Relaxed structures: ScSe

Films of ScSe with (11-20) faces were cut to different thicknesses. Each has the bulk's composition, and bare surfaces. The in-plane lattice was held at the bulk's, and all atoms relaxed.

ScSe (P-6m2), relaxed in r2SCAN:
{"group": "P-6m2", "cell": {"a": 3.666, "c": 3.546}, "sites": [["Sc", "1a", 0, 0, 0], ["Se", "1d", "1/3", "2/3", 0.5]]}

ScSe (P-6m2), relaxed in PBEsol:
{"group": "P-6m2", "cell": {"a": 3.613, "c": 3.516}, "sites": [["Sc", "1a", 0, 0, 0], ["Se", "1d", "1/3", "2/3", 0.5]]}

ScSe (P-6m2), relaxed in r2SCAN+rVV10:
{"group": "P-6m2", "cell": {"a": 3.649, "c": 3.54}, "sites": [["Sc", "1a", 0, 0, 0], ["Se", "1d", "1/3", "2/3", 0.5]]}

The (11-20) surface of ScSe (P-6m2), 5.4 Å film, relaxed in r2SCAN:
6
Lattice="3.5464 0 0 0 6.35 0 0 0 16.6126" pbc="T T F"
Se 1.773 1.074 6.303
Sc 0 2.942 6.789
Sc 0 0.275 8.306
Se 1.773 4.393 8.306
Sc 0 2.942 9.823
Se 1.773 1.074 10.31

The (11-20) surface of ScSe (P-6m2), 5.4 Å film, relaxed in PBEsol:
6
Lattice="3.5164 0 0 0 6.2584 0 0 0 16.6126" pbc="T T F"
Se 1.758 1.049 6.333
Sc 0 2.921 6.784
Sc 0 0.26 8.306
Se 1.758 4.317 8.306
Sc 0 2.921 9.829
Se 1.758 1.049 10.28

The (11-20) surface of ScSe (P-6m2), 5.4 Å film, relaxed in r2SCAN+rVV10:
6
Lattice="3.5407 0 0 0 6.3199 0 0 0 16.6126" pbc="T T F"
Se 1.77 1.064 6.307
Sc 0 2.935 6.786
Sc 0 0.27 8.306
Se 1.77 4.372 8.306
Sc 0 2.935 9.827
Se 1.77 1.064 10.305

The (11-20) surface of ScSe (P-6m2), 9.0 Å film, relaxed in r2SCAN:
10
Lattice="3.5464 0 0 0 6.35 0 0 0 20.2251" pbc="T T F"
Se 1.773 1.084 6.283
Sc 0 2.917 6.884
Sc 0 0.179 8.219
Se 1.773 4.349 8.277
Se 1.773 1.044 10.113
Sc 0 3.065 10.113
Se 1.773 4.349 11.948
Sc 0 0.179 12.006
Sc 0 2.917 13.341
Se 1.773 1.084 13.942

The (11-20) surface of ScSe (P-6m2), 9.0 Å film, relaxed in PBEsol:
10
Lattice="3.5164 0 0 0 6.2584 0 0 0 20.2251" pbc="T T F"
Se 1.758 1.052 6.354
Sc 0 2.894 6.899
Sc 0 0.145 8.261
Se 1.758 4.273 8.316
Se 1.758 1.057 10.113
Sc 0 3.076 10.113
Se 1.758 4.273 11.909
Sc 0 0.145 11.964
Sc 0 2.894 13.326
Se 1.758 1.052 13.871

The (11-20) surface of ScSe (P-6m2), 9.0 Å film, relaxed in r2SCAN+rVV10:
10
Lattice="3.5407 0 0 0 6.3199 0 0 0 20.2251" pbc="T T F"
Se 1.77 1.072 6.295
Sc 0 2.909 6.884
Sc 0 0.175 8.228
Se 1.77 4.326 8.288
Se 1.77 1.043 10.113
Sc 0 3.06 10.113
Se 1.77 4.326 11.938
Sc 0 0.175 11.997
Sc 0 2.909 13.341
Se 1.77 1.072 13.931

The (11-20) surface of ScSe (P-6m2), 12.6 Å film, relaxed in r2SCAN:
14
Lattice="3.5464 0 0 0 6.35 0 0 0 23.8377" pbc="T T F"
Se 1.773 1.081 6.258
Sc 0 2.917 6.85
Sc 0 0.194 8.201
Se 1.773 4.348 8.246
Se 1.773 1.044 10.103
Sc 0 3.101 10.1
Sc 0 0.028 11.919
Se 1.773 4.238 11.919
Se 1.773 1.044 13.734
Sc 0 3.101 13.738
Sc 0 0.194 15.637
Se 1.773 4.348 15.592
Sc 0 2.917 16.987
Se 1.773 1.081 17.579

The (11-20) surface of ScSe (P-6m2), 12.6 Å film, relaxed in PBEsol:
14
Lattice="3.5164 0 0 0 6.2584 0 0 0 23.8377" pbc="T T F"
Se 1.758 1.038 6.358
Sc 0 2.883 6.881
Sc 0 0.148 8.279
Se 1.758 4.262 8.308
Se 1.758 1.054 10.123
Sc 0 3.111 10.126
Sc 0 0.019 11.919
Se 1.758 4.196 11.919
Se 1.758 1.054 13.714
Sc 0 3.111 13.712
Se 1.758 4.262 15.529
Sc 0 0.148 15.559
Sc 0 2.883 16.956
Se 1.758 1.038 17.479

The (11-20) surface of ScSe (P-6m2), 12.6 Å film, relaxed in r2SCAN+rVV10:
14
Lattice="3.5407 0 0 0 6.3199 0 0 0 23.8377" pbc="T T F"
Se 1.77 1.065 6.279
Sc 0 2.904 6.854
Sc 0 0.188 8.223
Se 1.77 4.324 8.261
Se 1.77 1.044 10.112
Sc 0 3.1 10.101
Sc 0 0.023 11.919
Se 1.77 4.219 11.919
Se 1.77 1.044 13.726
Sc 0 3.1 13.736
Sc 0 0.188 15.615
Se 1.77 4.324 15.577
Sc 0 2.904 16.983
Se 1.77 1.065 17.559

The (11-20) surface of ScSe (P-6m2), 16.3 Å film, relaxed in r2SCAN:
18
Lattice="3.5464 0 0 0 6.35 0 0 0 27.4503" pbc="T T F"
Se 1.773 1.067 6.233
Sc 0 2.905 6.805
Sc 0 0.192 8.19
Se 1.773 4.347 8.2
Sc 0 3.117 10.037
Se 1.773 1.048 10.093
Sc 0 0.01 11.916
Se 1.773 4.235 11.876
Se 1.773 1.071 13.725
Sc 0 3.187 13.725
Sc 0 0.01 15.534
Se 1.773 4.235 15.574
Se 1.773 1.048 17.357
Sc 0 3.117 17.414
Sc 0 0.192 19.26
Se 1.773 4.347 19.251
Sc 0 2.905 20.645
Se 1.773 1.067 21.218

The (11-20) surface of ScSe (P-6m2), 16.3 Å film, relaxed in PBEsol:
18
Lattice="3.5164 0 0 0 6.2584 0 0 0 27.4503" pbc="T T F"
Se 1.758 1.031 6.358
Sc 0 2.877 6.877
Sc 0 0.142 8.279
Se 1.758 4.257 8.304
Se 1.758 1.05 10.127
Sc 0 3.108 10.116
Sc 0 0.016 11.927
Se 1.758 4.189 11.915
Se 1.758 1.063 13.725
Sc 0 3.147 13.725
Sc 0 0.016 15.524
Se 1.758 4.189 15.535
Se 1.758 1.05 17.323
Sc 0 3.108 17.334
Se 1.758 4.257 19.147
Sc 0 0.142 19.172
Sc 0 2.877 20.574
Se 1.758 1.031 21.092

The (11-20) surface of ScSe (P-6m2), 16.3 Å film, relaxed in r2SCAN+rVV10:
18
Lattice="3.5407 0 0 0 6.3199 0 0 0 27.4503" pbc="T T F"
Se 1.77 1.053 6.262
Sc 0 2.895 6.82
Sc 0 0.184 8.217
Se 1.77 4.323 8.226
Se 1.77 1.046 10.107
Sc 0 3.111 10.055
Sc 0 0.011 11.92
Se 1.77 4.217 11.885
Se 1.77 1.067 13.725
Sc 0 3.172 13.725
Sc 0 0.011 15.53
Se 1.77 4.217 15.565
Se 1.77 1.046 17.343
Sc 0 3.111 17.395
Sc 0 0.184 19.234
Se 1.77 4.323 19.225
Sc 0 2.895 20.631
Se 1.77 1.053 21.188
